Relaxed structures from a DFT study of Se on C's site in SiC (F-43m)

They can include metastable forms and reference structures, such as a clean host or a free molecule. Learned potentials proposed many of the starting structures, and made any amorphous part.

A periodic cell (C35SeSi36, charge +1, atomic moments summing to 0.2 μB), relaxed in HSE06:
72
Lattice="0 -4.3567 8.7134 8.7134 0 4.3567 -4.3567 8.7134 0" pbc="T T T"
Se 1.089 1.081 1.085
C -1.129 3.305 1.081
Si -2.216 4.385 2.187
Si 0.023 6.501 2.182
Si 2.392 -0.218 2.395
Si -0.205 2.389 2.38
C 1.078 -1.126 3.304
C -1.123 1.091 3.301
C 3.306 1.095 3.299
C 1.093 3.304 3.296
C -1.095 5.442 3.272
C 3.261 5.435 3.258
C 1.089 7.614 3.262
Si 4.348 4.35 4.348
Si 2.155 6.501 4.343
Si -0.005 0.003 4.367
Si 4.388 -0.009 4.378
Si 2.18 2.189 4.361
Si 6.52 2.184 4.351
Si -0.013 4.375 4.386
Si -2.177 6.509 4.388
C 3.271 -1.09 5.446
C 1.084 1.105 5.431
C 3.267 3.268 5.443
C 1.09 5.439 5.448
C 5.426 5.457 5.44
C 3.228 7.59 5.448
C 5.458 1.094 5.454
C -1.098 3.269 5.452
C -3.278 5.43 5.457
Si -0.008 -2.178 6.52
Si 2.185 0.033 6.503
Si 6.529 0.004 6.539
Si -0.008 2.184 6.537
Si 4.357 2.19 6.534
Si 2.181 4.349 6.538
Si -2.186 4.35 6.531
Si 0.031 6.544 6.513
Si 4.344 6.526 6.538
C 1.079 -1.055 7.58
C 5.452 -1.086 7.617
C -1.093 1.088 7.619
C 3.271 1.094 7.612
C -3.273 3.225 7.588
C 1.086 3.262 7.617
C 5.437 3.271 7.626
C -1.062 5.441 7.586
C 3.262 5.443 7.623
Si 2.377 -1.971 8.5
Si 6.536 -2.174 8.701
Si -0.004 0.012 8.704
Si 4.385 0.026 8.694
Si -2.185 2.164 8.707
Si 2.177 2.176 8.697
Si 6.505 2.193 8.74
Si 0.006 4.35 8.698
Si 4.343 4.352 8.708
C 5.431 -3.266 9.781
C 3.304 -1.059 9.795
C 7.62 -1.091 9.797
C 1.098 1.074 9.793
C 5.447 1.083 9.802
C -1.059 3.227 9.792
C 3.257 3.258 9.79
Si 4.37 -2.175 10.885
Si 2.181 0.002 10.883
Si 6.537 -0.007 10.894
Si 4.339 2.147 10.861
Si 2.144 4.344 10.853
C 7.579 -3.267 11.939
C 5.444 -1.091 11.977
Si 4.142 4.147 12.857

A periodic cell (C35SeSi36), relaxed in HSE06:
72
Lattice="0 -4.3567 8.7134 8.7134 0 4.3567 -4.3567 8.7134 0" pbc="T T T"
Se 1.089 1.075 1.089
C -1.133 3.301 1.075
Si -2.212 4.376 2.189
Si 0.017 6.505 2.187
Si 2.407 -0.24 2.413
Si -0.213 2.395 2.383
C 1.07 -1.131 3.304
C -1.126 1.087 3.299
C 3.304 1.098 3.299
C 1.094 3.301 3.295
C -1.096 5.437 3.269
C 3.26 5.432 3.257
C 1.089 7.612 3.26
Si 6.519 2.184 4.344
Si 4.343 4.344 4.343
Si 2.157 6.505 4.337
Si -0.01 -0.002 4.36
Si 4.38 -0.016 4.37
Si 2.181 2.192 4.355
Si -0.018 4.366 4.378
Si -2.174 6.514 4.379
C 3.268 -1.092 5.447
C 1.083 1.103 5.427
C 3.265 3.267 5.443
C 1.086 5.438 5.444
C 5.425 5.453 5.438
C 3.226 7.586 5.45
C 5.455 1.091 5.453
C -1.099 3.264 5.452
C -3.277 5.428 5.454
Si -0.011 -2.177 6.521
Si 2.183 0.025 6.507
Si 6.531 -0.002 6.54
Si -0.011 2.183 6.538
Si 4.352 2.188 6.535
Si -2.186 4.344 6.534
Si 2.177 4.345 6.539
Si 0.024 6.545 6.516
Si 4.342 6.527 6.539
C 1.073 -1.057 7.578
C 5.451 -1.09 7.615
C -1.097 1.084 7.617
C 3.266 1.093 7.613
C -3.272 3.221 7.586
C 1.082 3.259 7.616
C 5.433 3.267 7.623
C -1.065 5.435 7.583
C 3.26 5.438 7.62
Si 2.379 -1.967 8.491
Si 6.534 -2.176 8.696
Si -0.01 0.004 8.699
Si 4.378 0.018 8.687
Si -2.185 2.167 8.702
Si 2.174 2.178 8.694
Si 6.506 2.195 8.734
Si -0.003 4.344 8.693
Si 4.341 4.347 8.704
C 5.426 -3.269 9.78
C 3.301 -1.06 9.794
C 7.616 -1.095 9.793
C 1.096 1.07 9.792
C 5.442 1.082 9.799
C -1.059 3.222 9.787
C 3.255 3.257 9.786
Si 4.363 -2.174 10.887
Si 2.182 -0.006 10.887
Si 6.537 -0.012 10.893
Si 4.335 2.151 10.864
Si 2.146 4.339 10.857
C 7.578 -3.265 11.935
C 5.441 -1.093 11.973
Si 4.13 4.135 12.845

A periodic cell (C35SeSi36, charge +2), relaxed in DD-RSH-CAM:
72
Lattice="0 -4.3567 8.7134 8.7134 0 4.3567 -4.3567 8.7134 0" pbc="T T T"
Se 1.09 1.09 1.089
C -1.125 3.308 1.087
Si -2.217 4.392 2.187
Si 0.032 6.497 2.181
Si 2.382 -0.202 2.382
Si -0.2 2.384 2.379
C 1.086 -1.122 3.306
C -1.12 1.094 3.306
C 3.306 1.093 3.301
C 1.092 3.306 3.299
C -1.091 5.445 3.276
C 3.265 5.438 3.262
C 1.091 7.617 3.266
Si 2.155 6.498 4.349
Si 0.002 0.008 4.378
Si 4.396 -0.001 4.388
Si 2.18 2.187 4.371
Si 6.518 2.182 4.36
Si -0.007 4.382 4.395
Si 4.352 4.354 4.354
Si -2.175 6.506 4.396
C 3.275 -1.086 5.447
C 1.086 1.108 5.437
C 3.27 3.271 5.445
C 5.428 5.456 5.443
C 3.231 7.593 5.448
C 5.458 1.098 5.46
C -1.095 3.271 5.455
C -3.275 5.432 5.458
C 1.094 5.44 5.453
Si -0.001 -2.179 6.518
Si 2.187 0.041 6.501
Si 6.528 0.01 6.539
Si -0.003 2.185 6.539
Si 4.358 2.19 6.537
Si -2.186 4.355 6.527
Si 2.184 4.353 6.541
Si 0.038 6.544 6.511
Si 4.35 6.523 6.537
C 1.087 -1.052 7.585
C 5.454 -1.083 7.621
C -1.09 1.09 7.624
C 3.274 1.095 7.618
C -3.271 3.229 7.593
C 1.088 3.266 7.622
C 5.441 3.275 7.63
C -1.059 5.445 7.588
C 3.265 5.448 7.626
Si 2.379 -1.975 8.51
Si 6.539 -2.174 8.709
Si 0.003 0.019 8.712
Si 4.392 0.032 8.701
Si -2.184 2.159 8.716
Si 2.18 2.179 8.703
Si 6.504 2.193 8.748
Si 0.014 4.357 8.707
Si 4.347 4.357 8.715
C 5.436 -3.263 9.785
C 3.307 -1.057 9.799
C 7.624 -1.088 9.802
C 1.104 1.078 9.794
C 5.451 1.085 9.806
C -1.055 3.23 9.8
C 3.261 3.262 9.797
Si 4.378 -2.179 10.886
Si 2.182 0.01 10.883
Si 6.539 -0.002 10.895
Si 4.344 2.145 10.861
Si 2.145 4.35 10.853
C 7.584 -3.265 11.944
C 5.446 -1.088 11.98
Si 4.153 4.158 12.869

A periodic cell (C35SeSi36, charge +1, atomic moments summing to 0.2 μB), relaxed in DD-RSH-CAM:
72
Lattice="0 -4.3567 8.7134 8.7134 0 4.3567 -4.3567 8.7134 0" pbc="T T T"
Se 1.089 1.081 1.085
C -1.128 3.305 1.082
Si -2.215 4.385 2.186
Si 0.023 6.502 2.182
Si 2.388 -0.215 2.391
Si -0.202 2.386 2.376
C 1.078 -1.126 3.304
C -1.123 1.091 3.301
C 3.305 1.095 3.298
C 1.093 3.304 3.296
C -1.095 5.442 3.272
C 3.261 5.434 3.258
C 1.09 7.614 3.262
Si 4.347 4.349 4.348
Si 2.156 6.501 4.343
Si -0.004 0.004 4.367
Si 4.387 -0.009 4.378
Si 2.179 2.189 4.361
Si 6.52 2.183 4.352
Si -0.012 4.374 4.385
Si -2.177 6.51 4.387
C 3.27 -1.09 5.446
C 1.084 1.105 5.432
C 3.266 3.268 5.443
C 1.089 5.44 5.447
C 5.426 5.455 5.439
C 3.228 7.59 5.447
C 5.457 1.093 5.454
C -1.098 3.269 5.453
C -3.277 5.43 5.456
Si -0.007 -2.178 6.52
Si 2.184 0.033 6.504
Si 6.529 0.005 6.538
Si -0.008 2.185 6.538
Si 4.356 2.189 6.534
Si 2.18 4.349 6.538
Si -2.186 4.351 6.531
Si 0.03 6.545 6.513
Si 4.345 6.526 6.537
C 1.079 -1.055 7.581
C 5.452 -1.086 7.617
C -1.094 1.088 7.62
C 3.271 1.094 7.613
C -3.273 3.225 7.588
C 1.085 3.262 7.618
C 5.437 3.271 7.625
C -1.062 5.441 7.586
C 3.262 5.443 7.622
Si 2.373 -1.974 8.503
Si 6.536 -2.174 8.701
Si -0.004 0.012 8.705
Si 4.385 0.026 8.694
Si -2.186 2.164 8.708
Si 2.177 2.177 8.697
Si 6.506 2.193 8.74
Si 0.006 4.351 8.699
Si 4.344 4.352 8.708
C 5.431 -3.266 9.781
C 3.304 -1.059 9.794
C 7.62 -1.091 9.797
C 1.098 1.075 9.793
C 5.447 1.083 9.801
C -1.059 3.228 9.792
C 3.258 3.259 9.79
Si 4.37 -2.175 10.885
Si 2.181 0.001 10.882
Si 6.538 -0.007 10.894
Si 4.34 2.147 10.861
Si 2.145 4.344 10.853
C 7.58 -3.267 11.939
C 5.444 -1.091 11.977
Si 4.146 4.151 12.861

A periodic cell (C35SeSi36), relaxed in DD-RSH-CAM:
72
Lattice="0 -4.3567 8.7134 8.7134 0 4.3567 -4.3567 8.7134 0" pbc="T T T"
Se 1.091 1.073 1.088
C -1.133 3.301 1.075
Si -2.213 4.376 2.189
Si 0.017 6.505 2.186
Si 2.41 -0.244 2.415
Si -0.216 2.398 2.387
C 1.07 -1.131 3.304
C -1.125 1.087 3.3
C 3.304 1.097 3.298
C 1.095 3.301 3.295
C -1.097 5.436 3.269
C 3.259 5.431 3.257
C 1.088 7.61 3.26
Si 6.518 2.184 4.345
Si 4.343 4.345 4.343
Si 2.156 6.505 4.337
Si -0.009 -0.003 4.361
Si 4.38 -0.016 4.37
Si 2.182 2.192 4.355
Si -0.017 4.366 4.377
Si -2.174 6.513 4.378
C 3.268 -1.092 5.445
C 1.084 1.102 5.428
C 3.265 3.267 5.443
C 1.085 5.438 5.445
C 5.425 5.453 5.439
C 5.454 1.091 5.454
C -1.099 3.263 5.451
C -3.277 5.428 5.454
C 3.225 7.585 5.451
Si -0.011 -2.177 6.52
Si 2.185 0.025 6.507
Si 6.53 -0.002 6.541
Si -0.01 2.184 6.538
Si 4.353 2.19 6.536
Si -2.186 4.343 6.533
Si 2.178 4.345 6.539
Si 0.024 6.547 6.516
Si 4.341 6.527 6.54
C 1.073 -1.057 7.576
C 5.451 -1.089 7.616
C -1.096 1.084 7.616
C 3.267 1.094 7.611
C -3.272 3.221 7.585
C 1.083 3.259 7.616
C 5.432 3.269 7.624
C -1.065 5.435 7.582
C 3.259 5.44 7.622
Si 2.383 -1.963 8.486
Si 6.533 -2.175 8.698
Si -0.01 0.005 8.699
Si 4.378 0.019 8.688
Si -2.185 2.165 8.701
Si 2.175 2.178 8.693
Si 6.505 2.195 8.733
Si -0.002 4.344 8.693
Si 4.34 4.348 8.704
C 5.426 -3.27 9.78
C 3.302 -1.061 9.795
C 7.616 -1.094 9.795
C 1.095 1.071 9.791
C 5.442 1.083 9.798
C -1.059 3.221 9.785
C 3.254 3.257 9.787
Si 4.364 -2.174 10.888
Si 2.182 -0.005 10.886
Si 6.535 -0.011 10.894
Si 4.334 2.15 10.864
Si 2.145 4.338 10.858
C 7.577 -3.265 11.936
C 5.441 -1.093 11.974
Si 4.126 4.131 12.842
